Relaxed structures: Zr2ZnAl

The outermost plane of Al on both faces of a (010) film of Zr2ZnAl was replaced by Mg, Ga or Sn. The film has 20 atoms in its cell. They relaxed, at the in-plane lattice that an earlier step gave it.

A (010) film of Zr2ZnAl, about 8 Å thick (on the ordered crystal's own axes), relaxed in PBEsol:
20
Lattice="10.8603 0 0 0 4.1505 0 0 0 19.7063" pbc="T T F"
Zr 5.476 0 6.646
Zn 2.575 0 6.716
Al 1.077 2.075 6.655
Zr 8.952 2.075 6.68
Zn 7.945 0 8.139
Zr 10.81 0 8.196
Zr 3.629 2.075 8.18
Al 6.503 2.075 8.23
Zn 2.562 0 9.853
Zr 5.434 0 9.853
Al 1.073 2.075 9.853
Zr 8.991 2.075 9.853
Zr 10.81 0 11.51
Zr 3.629 2.075 11.526
Al 6.503 2.075 11.477
Zn 7.945 0 11.567
Zn 2.575 0 12.99
Zr 8.952 2.075 13.026
Zr 5.476 0 13.061
Al 1.077 2.075 13.051

A (010) film of Zr2ZnAl, about 8 Å thick (on the ordered crystal's own axes), relaxed in r2SCAN:
20
Lattice="10.8603 0 0 0 4.1505 0 0 0 19.7063" pbc="T T F"
Zn 2.583 0 6.618
Zr 5.526 0 6.575
Al 1.064 2.075 6.579
Zr 8.896 2.075 6.593
Zn 7.962 0 8.1
Zr 3.591 2.075 8.145
Zr 10.848 0 8.164
Al 6.498 2.075 8.211
Zn 2.565 0 9.853
Zr 5.441 0 9.853
Al 1.067 2.075 9.853
Zr 8.988 2.075 9.853
Zr 10.848 0 11.542
Al 6.498 2.075 11.495
Zn 7.962 0 11.606
Zr 3.591 2.075 11.562
Zn 2.583 0 13.088
Zr 5.526 0 13.131
Al 1.064 2.075 13.128
Zr 8.896 2.075 13.113

A (010) film of Zr2ZnAl, about 8 Å thick (on the ordered crystal's own axes), with Mg for the outermost Al, relaxed in PBEsol:
20
Lattice="10.8603 0 0 0 4.1505 0 0 0 19.4161" pbc="T T F"
Mg 1.055 2.075 5.983
Zr 5.546 0 6.532
Zr 8.817 2.075 6.546
Zn 2.692 0 6.58
Zr 10.826 0 8.007
Zn 7.953 0 8.127
Zr 3.624 2.075 8.084
Al 6.5 2.075 8.169
Zn 2.501 0 9.708
Zr 5.368 0 9.708
Al 1.042 2.075 9.708
Zr 9.06 2.075 9.708
Al 6.5 2.075 11.247
Zn 7.953 0 11.289
Zr 3.624 2.075 11.332
Zr 10.826 0 11.409
Zn 2.692 0 12.836
Zr 5.546 0 12.884
Zr 8.817 2.075 12.87
Mg 1.055 2.075 13.433

A (010) film of Zr2ZnAl, about 8 Å thick (on the ordered crystal's own axes), with Mg for the outermost Al, relaxed in r2SCAN:
20
Lattice="10.8603 0 0 0 4.1505 0 0 0 19.4161" pbc="T T F"
Mg 1.05 2.075 5.892
Zn 2.718 0 6.472
Zr 5.594 0 6.451
Zr 8.768 2.075 6.455
Zr 0.005 0 7.961
Zn 7.967 0 8.064
Zr 3.578 2.075 8.058
Al 6.492 2.075 8.142
Zn 2.495 0 9.708
Zr 5.371 0 9.708
Al 1.023 2.075 9.708
Zr 9.041 2.075 9.708
Al 6.492 2.075 11.274
Zn 7.967 0 11.352
Zr 3.578 2.075 11.358
Zr 0.005 0 11.455
Zn 2.718 0 12.944
Zr 5.594 0 12.965
Zr 8.768 2.075 12.961
Mg 1.05 2.075 13.524

A (010) film of Zr2ZnAl, about 8 Å thick (on the ordered crystal's own axes), with Ga for the outermost Al, relaxed in PBEsol:
20
Lattice="10.8603 0 0 0 4.1505 0 0 0 19.4161" pbc="T T F"
Zn 2.538 0 6.537
Zr 5.449 0 6.501
Zr 9.008 2.075 6.539
Ga 1.061 2.075 6.596
Zn 7.95 0 7.963
Zr 3.624 2.075 8.017
Zr 10.815 0 8.057
Al 6.509 2.075 8.062
Zn 2.578 0 9.708
Zr 5.445 0 9.708
Al 1.081 2.075 9.708
Zr 8.985 2.075 9.708
Zr 10.815 0 11.359
Zr 3.624 2.075 11.399
Al 6.509 2.075 11.354
Zn 7.95 0 11.453
Ga 1.061 2.075 12.82
Zn 2.538 0 12.88
Zr 5.449 0 12.916
Zr 9.008 2.075 12.877

A (010) film of Zr2ZnAl, about 8 Å thick (on the ordered crystal's own axes), with Ga for the outermost Al, relaxed in r2SCAN:
20
Lattice="10.8603 0 0 0 4.1505 0 0 0 19.4161" pbc="T T F"
Zn 2.546 0 6.425
Zr 5.497 0 6.43
Ga 1.04 2.075 6.513
Zr 8.957 2.075 6.455
Zn 7.967 0 7.922
Zr 10.855 0 8.027
Zr 3.586 2.075 7.975
Al 6.503 2.075 8.04
Zn 2.58 0 9.708
Zr 5.45 0 9.708
Al 1.078 2.075 9.708
Zr 8.984 2.075 9.708
Zr 10.855 0 11.39
Zr 3.586 2.075 11.441
Al 6.503 2.075 11.376
Zn 7.967 0 11.494
Ga 1.04 2.075 12.903
Zn 2.546 0 12.991
Zr 5.497 0 12.986
Zr 8.957 2.075 12.961

A (010) film of Zr2ZnAl, about 8 Å thick (on the ordered crystal's own axes), with Sn for the outermost Al, relaxed in PBEsol:
20
Lattice="10.8603 0 0 0 4.1505 0 0 0 19.4161" pbc="T T F"
Sn 0.989 2.075 6.271
Zn 2.659 0 6.486
Zr 5.583 0 6.483
Zr 8.859 2.075 6.524
Zn 7.954 0 8.047
Zr 3.614 2.075 7.968
Zr 10.808 0 8.076
Al 6.486 2.075 8.133
Zn 2.578 0 9.708
Zr 5.402 0 9.708
Al 1.103 2.075 9.708
Zr 9.01 2.075 9.708
Zr 10.808 0 11.34
Al 6.486 2.075 11.283
Zn 7.954 0 11.369
Zr 3.614 2.075 11.448
Zn 2.659 0 12.93
Zr 5.583 0 12.933
Zr 8.859 2.075 12.892
Sn 0.989 2.075 13.145

A (010) film of Zr2ZnAl, about 8 Å thick (on the ordered crystal's own axes), with Sn for the outermost Al, relaxed in r2SCAN:
20
Lattice="10.8603 0 0 0 4.1505 0 0 0 19.4161" pbc="T T F"
Sn 0.969 2.075 6.184
Zn 2.674 0 6.357
Zr 5.629 0 6.407
Zr 8.81 2.075 6.448
Zr 3.575 2.075 7.914
Zn 7.969 0 8.01
Zr 10.847 0 8.047
Al 6.475 2.075 8.108
Zn 2.585 0 9.708
Zr 5.409 0 9.708
Al 1.11 2.075 9.708
Zr 9 2.075 9.708
Al 6.475 2.075 11.308
Zn 7.969 0 11.406
Zr 10.847 0 11.369
Zr 3.575 2.075 11.502
Zr 5.629 0 13.009
Zr 8.81 2.075 12.968
Zn 2.674 0 13.059
Sn 0.969 2.075 13.232
